Relaxed structures: InAs

The amount of Si in InAs was varied, by putting it in place of one As atom in cells of 48, 32 and 16 atoms. In each cell the atoms and the lattice relaxed.

InAs (P63mc), relaxed in vdW-DF3-opt2 (Quantum ESPRESSO):
{"group": "P6_3mc", "cell": {"a": 4.311, "c": 7.096}, "sites": [["As", "2b", "1/3", "2/3", 0.6254], ["In", "2b", "1/3", "2/3", 0.9992]]}

InAs (P63mc), relaxed in LC-ωPBE (our DFT code):
{"group": "P6_3mc", "cell": {"a": 4.225, "c": 6.943}, "sites": [["As", "2b", "1/3", "2/3", 0.6249], ["In", "2b", "1/3", "2/3", 0.9997]]}

Si substituting for As in InAs (P63mc), 4.17% Si, relaxed in r2SCAN (our DFT code):
{"group": "R3", "cell": {"a": 14.915, "c": 21.251}, "sites": [["As", "3a", 0, 0, 0.542], ["As", "3a", 0, 0, 0.8751], ["As", "9b", 0.0003, 0.1674, 0.0419], ["As", "9b", 0.0003, 0.4992, 0.875], ["As", "9b", 0.0005, 0.6669, 0.0418], ["As", "9b", 0.1657, 0.0002, 0.3757], ["As", "9b", 0.1659, 0.3337, 0.8745], ["As", "9b", 0.1662, 0.8329, 0.5418], ["As", "9b", 0.1665, 0.4998, 0.375], ["In", "3a", 0, 0, 0.0001], ["In", "3a", 0, 0, 0.3292], ["In", "3a", 0, 0, 0.6666], ["In", "9b", 0.0001, 0.1668, 0.5], ["In", "9b", 0.0002, 0.6677, 0.1669], ["In", "9b", 0.0002, 0.1619, 0.1672], ["In", "9b", 0.0009, 0.5001, 0.9998], ["In", "9b", 0.1664, 0.3339, 0.9993], ["In", "9b", "1/6", 0.8329, 0.6665], ["In", "9b", 0.1667, 0.0002, 0.8331], ["Si", "3a", 0, 0, 0.2083]]}

Si substituting for As in InAs (P63mc), 4.17% Si, relaxed in PBEsol (our DFT code):
{"group": "R3", "cell": {"a": 14.858, "c": 21.211}, "sites": [["As", "3a", 0, 0, 0.0418], ["As", "3a", 0, 0, 0.7088], ["As", "9b", 0.0004, 0.1675, 0.2086], ["As", "9b", 0.0005, 0.6668, 0.2086], ["As", "9b", 0.0006, 0.4993, 0.0418], ["As", "9b", 0.1656, 0.0003, 0.5425], ["As", "9b", 0.166, 0.3339, 0.0412], ["As", "9b", 0.1662, 0.8328, 0.7085], ["As", "9b", 0.1664, 0.4997, 0.5417], ["In", "3a", 0, 0, 0.1665], ["In", "3a", 0, 0, 0.496], ["In", "3a", 0, 0, 0.8333], ["In", "9b", 0.0001, 0.1669, 0.6667], ["In", "9b", 0.0002, 0.6677, 0.3334], ["In", "9b", 0.0002, 0.1621, 0.3335], ["In", "9b", 0.001, 0.5001, 0.1664], ["In", "9b", 0.1666, 0.334, 0.1658], ["In", "9b", 0.1666, 0.8328, 0.8332], ["In", "9b", 0.1667, 0.0003, 0.9997], ["Si", "3a", 0, 0, 0.3753]]}

Si substituting for As in InAs (P63mc), 4.17% Si, relaxed in HSE06 (our DFT code):
{"group": "R3", "cell": {"a": 14.92, "c": 21.26}, "sites": [["As", "3a", 0, 0, 0.542], ["As", "3a", 0, 0, 0.8752], ["As", "9b", 0.0002, 0.1674, 0.0418], ["As", "9b", 0.0004, 0.4993, 0.875], ["As", "9b", 0.0005, 0.6669, 0.0418], ["As", "9b", 0.1658, 0.0002, 0.3757], ["As", "9b", 0.166, 0.3337, 0.8746], ["As", "9b", 0.1662, 0.8329, 0.5418], ["As", "9b", 0.1665, 0.4998, 0.3751], ["In", "3a", 0, 0, 0.0001], ["In", "3a", 0, 0, 0.3294], ["In", "3a", 0, 0, 0.6665], ["In", "9b", 0.0001, 0.162, 0.1671], ["In", "9b", 0.0002, 0.6676, 0.1668], ["In", "9b", 0.0009, 0.5001, 0.9997], ["In", "9b", 0.1663, 0.3339, 0.9993], ["In", "9b", 0.1665, 0.4998, 0.1666], ["In", "9b", 0.1666, 0.8328, 0.6665], ["In", "9b", 0.1667, 0.0001, 0.8331], ["Si", "3a", 0, 0, 0.2084]]}

Si substituting for As in InAs (P63mc), 6.25% Si, spin-polarized, relaxed in r2SCAN (our DFT code):
32
Lattice="6.4673 3.7339 -7.0822 -6.4683 -3.7345 -7.0834 -4.2953 7.4385 -7.0828" pbc="T T T"
As -6.453 6.174 -18.589
In -4.29 4.946 -17.707
In -2.139 8.676 -17.707
As -8.595 4.947 -15.053
As -4.296 4.96 -15.052
As 0.013 4.975 -15.052
In -4.313 2.473 -14.157
In -0.002 2.479 -14.169
In -2.142 6.21 -14.157
In 0.011 9.921 -14.157
As -8.6 2.456 -11.507
As -4.321 2.483 -11.506
As -0.004 2.477 -11.517
As -2.148 6.217 -11.506
As 2.163 6.191 -11.506
In -6.447 1.16 -10.629
In -2.163 1.231 -10.639
In -4.303 4.97 -10.625
In 0.003 4.968 -10.624
As -2.136 1.246 -7.991
As 2.147 1.254 -7.982
As -4.294 4.958 -7.969
As 0.012 4.952 -7.982
As 4.306 4.965 -7.968
In -2.158 -1.231 -7.076
In -4.293 2.466 -7.076
In -2.135 6.198 -7.074
In 0 2.48 -7.001
As -2.172 -1.237 -4.424
Si -0.005 2.477 -4.429
In -2.092 1.272 -3.549
In 2.102 1.291 -3.546

Si substituting for As in InAs (P63mc), 6.25% Si, spin-polarized, relaxed in PBEsol (our DFT code):
32
Lattice="6.4403 3.7183 -7.05 -6.4406 -3.7185 -7.0503 -4.2783 7.4099 -7.0501" pbc="T T T"
As -6.428 6.149 -18.502
In -4.271 4.928 -17.627
In -2.131 8.642 -17.627
As -8.558 4.93 -14.984
As -4.278 4.943 -14.982
As 0.014 4.957 -14.984
In -4.295 2.465 -14.091
In 0 2.47 -14.106
In -2.133 6.187 -14.091
In 0.01 9.882 -14.091
As -8.562 2.447 -11.452
As -4.306 2.474 -11.452
As -0.004 2.468 -11.465
As -2.139 6.195 -11.452
As 2.155 6.165 -11.452
In -6.422 1.155 -10.58
In -2.156 1.226 -10.593
In 0.002 4.948 -10.577
In -4.285 4.952 -10.577
As -2.124 1.244 -7.956
As 2.137 1.251 -7.945
As -4.276 4.939 -7.932
As 0.013 4.93 -7.945
As 4.288 4.945 -7.932
In -2.148 -1.224 -7.043
In -4.273 2.457 -7.043
In 0.001 2.471 -6.967
In -2.125 6.174 -7.041
As -2.163 -1.229 -4.402
Si -0.006 2.467 -4.407
In -2.084 1.267 -3.531
In 2.091 1.285 -3.53

Si substituting for As in InAs (P63mc), 6.25% Si, spin-polarized, relaxed in HSE06 (our DFT code):
32
Lattice="6.4699 3.7354 -7.0799 -6.4707 -3.7359 -7.0809 -4.3035 7.4529 -7.0804" pbc="T T T"
As -6.458 6.19 -18.581
In -4.296 4.959 -17.703
In -2.147 8.692 -17.702
As -8.608 4.959 -15.048
As -4.305 4.97 -15.046
As 0.007 4.981 -15.048
In -4.318 2.479 -14.153
In -0.002 2.483 -14.167
In -2.148 6.22 -14.153
In 0.004 9.936 -14.153
As -8.607 2.469 -11.501
As -4.323 2.492 -11.5
As -0.002 2.483 -11.512
As -2.149 6.227 -11.501
As 2.163 6.201 -11.5
In -6.455 1.168 -10.631
In -2.164 1.235 -10.636
In -4.307 4.98 -10.623
In 0 4.975 -10.622
As -2.142 1.248 -7.985
As 2.147 1.252 -7.976
As -4.302 4.967 -7.965
As 0.006 4.96 -7.976
As 4.305 4.97 -7.964
In -2.16 -1.234 -7.074
In -4.3 2.473 -7.074
In -2.141 6.21 -7.072
In -0.001 2.484 -7.003
As -2.17 -1.236 -4.42
Si -0.003 2.483 -4.425
In -2.095 1.275 -3.55
In 2.104 1.288 -3.55

Si substituting for As in InAs (P63mc), 12.5% Si, relaxed in r2SCAN (our DFT code):
16
Lattice="4.2864 -0.0028 7.0965 -4.2864 -0.0028 7.0965 4.2864 -7.4629 0.0029" pbc="T T T"
As 4.286 -4.995 2.667
As 2.116 -1.233 2.667
In 2.083 -6.197 3.546
In 0 -2.556 3.569
As 2.16 -6.224 6.197
As 6.413 -6.224 6.197
As 0 -2.485 6.227
As 4.286 -2.505 6.172
In 0 -4.988 7.108
In -2.161 -1.241 7.107
In 2.161 -1.241 7.107
In 4.286 -4.966 7.168
Si 4.286 -4.965 9.746
As 2.171 -1.236 9.764
In 2.203 -6.199 10.642
In 0 -2.488 10.608

Si substituting for As in InAs (P63mc), 12.5% Si, relaxed in PBEsol (our DFT code):
16
Lattice="4.266 -0.0022 7.0654 -4.266 -0.0022 7.0654 4.266 -7.4335 0.0023" pbc="T T T"
As 4.266 -4.978 2.657
As 2.101 -1.226 2.657
In 2.07 -6.171 3.529
In 0 -2.548 3.558
As 4.266 -2.496 6.14
As 2.151 -6.199 6.168
As 6.381 -6.199 6.168
As 0 -2.475 6.203
In 0 -4.969 7.078
In 4.266 -4.944 7.135
In -2.153 -1.236 7.078
In 2.153 -1.236 7.078
Si 4.266 -4.942 9.701
As 2.165 -1.228 9.723
In 2.196 -6.174 10.595
In 0 -2.478 10.554

Si substituting for As in InAs (P63mc), 12.5% Si, relaxed in vdW-DF3-opt2 (Quantum ESPRESSO):
16
Lattice="4.2838 -0.0023 7.1067 -4.2838 -0.0023 7.1067 4.2838 -7.4626 0.0024" pbc="T T T"
As 4.284 -4.997 2.671
As 2.11 -1.232 2.67
In 2.082 -6.198 3.553
In 0 -2.556 3.583
As 2.16 -6.224 6.204
As 6.408 -6.224 6.204
As 0 -2.485 6.239
As 4.284 -2.505 6.174
In 0 -4.988 7.121
In -2.162 -1.24 7.119
In 2.163 -1.24 7.119
In 4.284 -4.963 7.175
Si 4.284 -4.962 9.757
As 2.174 -1.234 9.777
In 0 -2.487 10.617
In 2.202 -6.2 10.66

Si substituting for As in InAs (P63mc), 12.5% Si, relaxed in HSE06 (our DFT code):
16
Lattice="4.2846 -0.0022 7.0866 -4.2846 -0.0022 7.0866 4.2846 -7.4802 0.0023" pbc="T T T"
As 4.285 -5.001 2.663
As 2.116 -1.237 2.665
In 2.083 -6.217 3.539
In 0 -2.556 3.559
As 2.158 -6.242 6.189
As 6.412 -6.242 6.189
As 0 -2.491 6.218
As 4.285 -2.509 6.167
In 0 -4.995 7.097
In -2.159 -1.245 7.097
In 2.159 -1.245 7.097
In 4.285 -4.974 7.155
Si 4.285 -4.97 9.733
As 2.169 -1.239 9.752
In 2.201 -6.22 10.626
In 0 -2.491 10.593
